Relaxed structures: ZnS

The crystal structure of ZnS was changed from zinc blende to NiAs type, wurtzite or rocksalt. The composition was held, and the atoms and the lattice relaxed within each structure's symmetry.

ZnS (P63/mmc), unstable to distortion according to a learned potential, relaxed in PBEsol (Quantum ESPRESSO):
{"group": "P6_3/mmc", "cell": {"a": 3.563, "c": 5.816}, "sites": [["S", "2c", "1/3", "2/3", 0.25], ["Zn", "2a", 0, 0, 0]]}

ZnS (P63mc), relaxed in PBEsol (Quantum ESPRESSO):
{"group": "P6_3mc", "cell": {"a": 3.779, "c": 6.202}, "sites": [["S", "2b", "1/3", "2/3", 0.3746], ["Zn", "2b", "1/3", "2/3", 0.0004]]}

ZnS (P63mc), relaxed in PBE+D3(BJ) (VASP):
{"group": "P6_3mc", "cell": {"a": 3.796, "c": 6.239}, "sites": [["S", "2b", "1/3", "2/3", 0.3744], ["Zn", "2b", "1/3", "2/3", 0.0006]]}
